Crystal record: FePtGa2 (P4/mmm)

The starting structure is that of CoGa (Pm-3m), with Co replaced by equal parts of Fe and Pt in one ordered arrangement.

We optimised the atoms and lattice with plane-wave PBEsol in GPAW, keeping the symmetry. For comparison we relaxed it with the machine-learned potential SevenNet-0.

Computing times, on virtual CPUs of a shared server
Method | k-points | One run
PBEsol (GPAW) | 13×13×7 | 50 s on 2 CPUs
SevenNet-0 | n/a | under 1 s on 1 CPU
One run is the wall time to compute the 4-atom cell from scratch, at fixed geometry with those k-points, plus any analysis of its bands, orbitals and charges, which differs between methods.

The density of states is a broadened average over interpolated bands, and can be 20% or more from the value at the Fermi level itself. The orbitals' densities at the program's own Fermi level add up to more than the PBEsol density of states. Two such values in three are over 10% too low, and some by half. The properties listed below are for a state with no moment on Fe. The Fermi velocity is from interpolated bands, which at times puts it 10 to 20% too low.

data_FePtGa2
_symmetry_space_group_name_H-M 'P4/mmm'
_symmetry_Int_Tables_number 123
_cell_length_a 2.986
_cell_length_b 2.986
_cell_length_c 5.892
_cell_angle_alpha 90
_cell_angle_beta 90
_cell_angle_gamma 90
loop_
_atom_site_label
_atom_site_fract_x
_atom_site_fract_y
_atom_site_fract_z
Fe1 0 0 0
Ga1 0.5 0.5 0.225
Pt1 0 0 0.5

Property | PBEsol | SevenNet-0
Formation energy (eV/atom) | −0.358 | −0.373
Volume per atom (Å³) | 13.14 | 13.79
Bulk modulus (GPa) | 205 | 113
Density of states at E_F (states/eV per atom) | 0.31 | n/a
Shear modulus (GPa) | 55 | 31
Highest phonon at Γ (cm⁻¹) | 260 | 217
Mean Fermi velocity (10⁵ m/s) | 4.8 | n/a

It has no band gap in PBEsol, and the states at the Fermi level are mainly Fe d and Pt d.

At 0 K, PBEsol finds no imaginary vibration at the zone centre.